Relaxed structures: CsCl

In CsCl, a fraction x of the Cs atoms was replaced by Ag. Every composition used one cell of 8 atoms with 4 of these sites, and the atoms and the lattice relaxed.

CsAgCl2 (P4/mmm), relaxed in PBEsol (GPAW):
{"group": "P4/mmm", "cell": {"a": 4.462, "c": 6.256}, "sites": [["Ag", "1a", 0, 0, 0], ["Cl", "1b", 0, 0, 0.5], ["Cl", "1c", 0.5, 0.5, 0], ["Cs", "1d", 0.5, 0.5, 0.5]]}
